Relaxed structures: CuTiO2

Films of CuTiO2 with (11-20) faces were cut to different thicknesses. Each has the bulk's composition, and bare surfaces. The in-plane lattice was held at the bulk's, and all atoms relaxed.

The (11-20) surface of CuTiO2 (R-3m), 4.4 Å film, relaxed in PBEsol (Quantum ESPRESSO):
12
Lattice="6.1904 0.002 0 -1.3683 4.8488 0 0 0 15.9136" pbc="T T F"
O 4.87 0.63 6.532
O -0.048 4.221 6.532
Cu 3.095 0.001 6.672
Ti -0.684 2.424 6.734
Ti 0 0 7.957
O 0.73 1.809 7.957
Cu 2.411 2.425 7.957
O 4.092 3.042 7.957
Cu 3.095 0.001 9.241
Ti -0.684 2.424 9.179
O 4.87 0.63 9.381
O -0.048 4.221 9.381

The (11-20) surface of CuTiO2 (R-3m), 5.8 Å film, relaxed in PBEsol (Quantum ESPRESSO):
16
Lattice="6.1904 0.002 0 -1.3683 4.8488 0 0 0 17.3703" pbc="T T F"
O 4.853 0.634 6.495
O -0.031 4.216 6.495
Cu 3.095 0.001 6.692
Ti -0.684 2.424 6.739
Ti 0 0 7.869
O 0.659 1.88 7.94
O 4.163 2.971 7.94
Cu 2.411 2.425 8.1
Cu 3.095 0.001 9.27
O 4.847 0.547 9.43
O -0.025 4.304 9.43
Ti -0.684 2.424 9.501
Ti 0 0 10.632
Cu 2.411 2.425 10.678
O 0.653 1.792 10.875
O 4.169 3.059 10.875

The (11-20) surface of CuTiO2 (R-3m), 7.3 Å film, relaxed in PBEsol (Quantum ESPRESSO):
20
Lattice="6.1904 0.002 0 -1.3683 4.8488 0 0 0 18.8271" pbc="T T F"
O 4.847 0.634 6.546
O -0.025 4.216 6.546
Cu 3.095 0.001 6.748
Ti -0.684 2.424 6.784
Ti 0 0 7.874
O 0.693 1.854 7.945
O 4.129 2.996 7.945
Cu 2.411 2.425 8.107
Cu 3.095 0.001 9.414
O 4.934 0.482 9.414
Ti -0.684 2.424 9.414
O -0.112 4.369 9.414
Cu 2.411 2.425 10.72
O 0.693 1.854 10.882
O 4.129 2.996 10.882
Ti 0 0 10.953
Ti -0.684 2.424 12.044
Cu 3.095 0.001 12.079
O 4.847 0.634 12.281
O -0.025 4.216 12.281

The (11-20) surface of CuTiO2 (R-3m), 8.7 Å film, relaxed in PBEsol (Quantum ESPRESSO):
24
Lattice="6.1904 0.002 0 -1.3683 4.8488 0 0 0 20.2839" pbc="T T F"
O 4.856 0.636 6.551
O -0.034 4.215 6.551
Cu 3.095 0.001 6.756
Ti -0.684 2.424 6.756
Ti 0 0 7.925
O 0.69 1.859 7.94
O 4.132 2.992 7.94
Cu 2.411 2.425 8.117
Cu 3.095 0.001 9.441
O 4.899 0.503 9.411
Ti -0.684 2.424 9.403
O -0.077 4.347 9.411
Cu 2.411 2.425 10.842
Ti 0 0 10.881
O 0.607 1.923 10.873
O 4.215 2.928 10.873
Cu 3.095 0.001 12.167
O 4.816 0.568 12.344
O 0.006 4.283 12.344
Ti -0.684 2.424 12.359
Ti 0 0 13.527
Cu 2.411 2.425 13.528
O 0.651 1.791 13.732
O 4.172 3.06 13.732
